Relaxed structures: Ba3Ru2NiO9

In Ba3Ru2NiO9, one Ru atom in 4 was replaced by Mn or Ir. All runs used one cell of 30 atoms, in which the atoms and the lattice relaxed.

Ba3Ru2NiO9 (P-3m1), spin-polarized, not the ground state, relaxed in PBEsol (our DFT code):
{"group": "P-3m1", "cell": {"a": 5.621, "c": 6.89}, "sites": [["Ba", "1a", 0, 0, 0], ["Ba", "2d", "1/3", "2/3", 0.663], ["Ni", "1b", 0, 0, 0.5], ["O", "3e", 0, 0.5, 0], ["O", "6i", 0.17, 0.3399, 0.3288], ["Ru", "2d", "1/3", "2/3", 0.1723]]}

Ba3Ru2NiO9 (P-3m1), spin-polarized, not the ground state, relaxed in HSE06 (our DFT code):
{"group": "P-3m1", "cell": {"a": 5.669, "c": 6.949}, "sites": [["Ba", "1a", 0, 0, 0], ["Ba", "2d", "1/3", "2/3", 0.3341], ["Ni", "1b", 0, 0, 0.5], ["O", "3e", 0, 0.5, 0], ["O", "6i", 0.1734, 0.3467, 0.6754], ["Ru", "2d", "1/3", "2/3", 0.8269]]}

Mn substituting for Ru in Ba3Ru2NiO9 (P-3m1), 1 in 4, spin-polarized, not the ground state, relaxed in PBEsol (our DFT code):
30
Lattice="5.5887 0 0 -2.7944 4.84 0 0 0 13.7214" pbc="T T T"
Ba 0 0 0.01
O 2.794 0.001 0.001
O 1.398 2.419 0.001
O 4.19 2.419 0.001
Ru 2.794 1.613 1.192
O 1.421 0.82 2.257
O 4.168 0.82 2.257
O 2.794 3.199 2.257
Ba 0 3.227 2.369
Ni 0 0 3.482
Ba 2.794 1.613 4.588
O 0 1.675 4.629
O -1.344 4.002 4.629
O 1.344 4.002 4.629
Mn 0 3.227 5.624
Ba 0 0 6.823
O -1.396 2.421 6.867
O 1.396 2.421 6.867
O 0 4.838 6.867
Ru 2.794 1.613 7.991
O 1.427 0.824 9.113
O 4.162 0.824 9.113
Ba 0 3.227 9.111
O 2.794 3.192 9.113
Ni 0 0 10.259
Ba 2.794 1.613 11.38
O 0 1.644 11.47
O -1.371 4.018 11.47
O 1.371 4.018 11.47
Ru 0 3.227 12.54

Mn substituting for Ru in Ba3Ru2NiO9 (P-3m1), 1 in 4, spin-polarized, not the ground state, relaxed in r2SCAN (VASP):
30
Lattice="5.6494 0 0 -2.8247 4.8926 0 0 0 13.8781" pbc="T T T"
Ba 0 0 0.008
Ru 2.825 1.631 1.215
O 1.45 0.837 2.269
O 4.2 0.837 2.269
O 2.825 3.219 2.269
Ba 0 3.262 2.385
Ni 0 0 3.527
Ba 2.825 1.631 4.646
O 0 1.703 4.694
O -1.35 4.041 4.694
O 1.35 4.041 4.694
Mn 0 3.262 5.676
Ba 0 0 6.901
O 2.825 0.012 6.959
O 1.423 2.44 6.959
O 4.227 2.44 6.959
Ru 2.825 1.631 8.085
O 1.455 0.84 9.204
O 4.194 0.84 9.204
O 2.825 3.212 9.204
Ba 0 3.262 9.211
Ni 0 0 10.379
Ba 2.825 1.631 11.521
O 0 1.675 11.607
O -1.374 4.055 11.607
O 1.374 4.055 11.607
Ru 0 3.262 12.669
O 2.825 0.001 13.875
O 1.413 2.446 13.875
O 4.236 2.446 13.875

Mn substituting for Ru in Ba3Ru2NiO9 (P-3m1), 1 in 4, spin-polarized, not the ground state, relaxed in HSE06 (our DFT code):
30
Lattice="5.6404 0 0 -2.8202 4.8847 0 0 0 13.8767" pbc="T T T"
Ba 0 0 0.004
Ru 2.82 1.628 1.205
O 1.463 0.844 2.256
O 4.178 0.844 2.256
O 2.82 3.196 2.256
Ba 0 3.257 2.347
Ni 0 0 3.498
Ba 2.82 1.628 4.616
O 0 1.716 4.72
O -1.334 4.027 4.72
O 1.334 4.027 4.72
Mn 0 3.257 5.65
Ba 0 0 6.9
O 2.82 0.037 6.989
O 1.442 2.424 6.989
O 4.198 2.424 6.989
Ru 2.82 1.628 8.083
O 1.472 0.85 9.173
O 4.168 0.85 9.173
O 2.82 3.185 9.173
Ba 0 3.257 9.237
Ni 0 0 10.401
Ba 2.82 1.628 11.559
O 0 1.691 11.611
O -1.356 4.039 11.611
O 1.356 4.039 11.611
Ru 0 3.257 12.673
O 2.82 0 13.87
O -1.41 2.442 13.87
O 1.41 2.442 13.87

Ir substituting for Ru in Ba3Ru2NiO9 (P-3m1), 1 in 4, spin-polarized, not the ground state, relaxed in PBEsol (our DFT code) (doubtful):
30
Lattice="5.6238 0 0 -2.8119 4.8704 0 0 0 13.8004" pbc="T T T"
O -1.405 2.436 0.002
O 1.405 2.436 0.002
O 0 4.869 0.002
Ru 2.812 1.623 1.184
O 1.435 0.828 2.271
O 4.189 0.828 2.271
Ba 0 3.247 2.323
O 2.812 3.214 2.271
Ni 0 0 3.353
Ba 2.812 1.623 4.566
O 0 1.647 4.663
O -1.386 4.047 4.663
O 1.386 4.047 4.663
Ir 0 3.247 5.745
Ba 0 0 6.898
O 2.812 0.001 6.906
O 1.406 2.435 6.906
O 4.217 2.435 6.906
Ru 2.812 1.623 8.076
O 1.443 0.833 9.159
O 4.181 0.833 9.159
Ba 0 3.247 9.246
O 2.812 3.204 9.159
Ni 0 0 10.371
Ba 2.812 1.623 11.474
O 0 1.656 11.525
O -1.378 4.042 11.525
O 1.378 4.042 11.525
Ru 0 3.247 12.611
Ba 0 0 13.782

Ir substituting for Ru in Ba3Ru2NiO9 (P-3m1), 1 in 4, spin-polarized, not the ground state, relaxed in r2SCAN (VASP) (doubtful):
30
Lattice="5.6811 0 0 -2.8405 4.9199 0 0 0 13.9508" pbc="T T T"
Ru 2.841 1.64 1.206
O 1.46 0.843 2.275
O 4.221 0.843 2.275
O 2.841 3.234 2.275
Ba 0 3.28 2.35
Ni 0 0 3.433
Ba 2.841 1.64 4.633
O 0 1.675 4.693
O -1.39 4.082 4.693
O 1.39 4.082 4.693
Ir 0 3.28 5.802
Ba 0 0 6.964
O 2.841 0.002 6.989
O 1.422 2.459 6.989
O 4.259 2.459 6.989
Ru 2.841 1.64 8.185
O 1.465 0.846 9.259
O 4.216 0.846 9.259
O 2.841 3.229 9.259
Ba 0 3.28 9.329
Ni 0 0 10.476
Ba 2.841 1.64 11.613
O 0 1.686 11.666
O -1.381 4.077 11.666
O 1.381 4.077 11.666
Ru 0 3.28 12.742
Ba 0 0 13.942
O -1.42 2.46 13.948
O 1.42 2.46 13.948
O 0 4.919 13.948
